Triclinic InSeCl7 from first principles

InSeCl7 was modelled from AlSeCl7 (P1) by replacing Al by In.

r2SCAN+D3(BJ): meta-GGA DFT (VASP), gave the structure
G0W0@r2SCAN: many-body GW (VASP), at the r2SCAN+D3(BJ) geometry

Computing times, on virtual CPUs of a shared Intel Xeon server
Method | k-points | One run
r2SCAN+D3(BJ) (VASP) | 4×3×3 | not given
r2SCAN+D3(BJ) (GPAW) | 4×3×3 | 22 min on 8 CPUs
r2SCAN+rVV10 (VASP) | 4×3×3 | not given
RS-DDH (VASP) | 2×2×2 | not given
HSE06+D3(BJ) (VASP) | 2×2×2 | not given
G0W0@r2SCAN (VASP) | 2×2×2 | not given
evGW0@PBEsol (VASP) | 2×2×2 | not given
One run is the wall time to compute the 18-atom cell from scratch, at fixed geometry with those k-points, plus any analysis of its bands, orbitals and charges, which differs between methods. One run of RS-DDH (VASP) leaves out the run for its permittivity.

The G0W0@r2SCAN gap is rough, as its basis and k-mesh aren't fully converged.

Band gap (eV): r2SCAN+D3(BJ) gives 3.18, G0W0@r2SCAN gives 5.31
Formation energy (eV/atom): r2SCAN+D3(BJ) gives −0.862
Volume per atom (Å³): r2SCAN+D3(BJ) gives 28.12

In r2SCAN+D3(BJ) the gap is direct; the valence edge is mainly Cl p; the conduction edge is mainly Cl p and Se p. The self-consistent evGW0@PBEsol in the program VASP gives a band gap of 5.51 eV.

At 0 K, the machine-learned potential PET-MAD-S 1.6+D3(BJ) finds no imaginary vibration in a supercell of 72 atoms.

The crystal is triclinic (P1). Its primitive cell in POSCAR format:
InSeCl7
1.0
6.3967 0.065 -0.0528
1.0129 8.2391 0.1041
2.2205 0.5678 9.6045
In Cl Se
2 14 2
Direct
0.9855 0.0114 0.9961
0.2544 0.4337 0.4361
0.0456 0.2335 0.8338
0.0745 0.9371 0.5616
0.0712 0.0777 0.2059
0.2106 0.7822 0.8944
0.2589 0.6524 0.2576
0.3458 0.5321 0.6253
0.446 0.3864 0.9822
0.4805 0.2056 0.335
0.5703 0.0794 0.675
0.6946 0.8175 0.4371
0.6234 0.9448 0.0454
0.7671 0.6332 0.7966
0.8167 0.5159 0.117
0.8885 0.3746 0.4849
0.5681 0.6115 0.0027
0.7954 0.0437 0.4794